Relaxed structures: HfZr2TiO8

In HfZr2TiO8, a fraction x of the Ti atoms was replaced by Nb. Every composition used one cell of 24 atoms with 2 of these sites, and the atoms and the lattice relaxed.

HfZr2NbO8 (Cmm2), relaxed in PBEsol (VASP):
{"group": "Cmm2", "cell": {"a": 6.815, "b": 6.861, "c": 6.36}, "sites": [["Hf", "2b", 0, 0.5, 0.0013], ["Nb", "2a", 0, 0, 0.2496], ["O", "4d", 0.1941, 0.5, 0.7528], ["O", "4d", 0.2012, 0.5, 0.2473], ["O", "4e", 0, 0.1943, 0.4905], ["O", "4e", 0, 0.1966, 0.0088], ["Zr", "2a", 0, 0, 0.751], ["Zr", "2b", 0, 0.5, 0.4995]]}
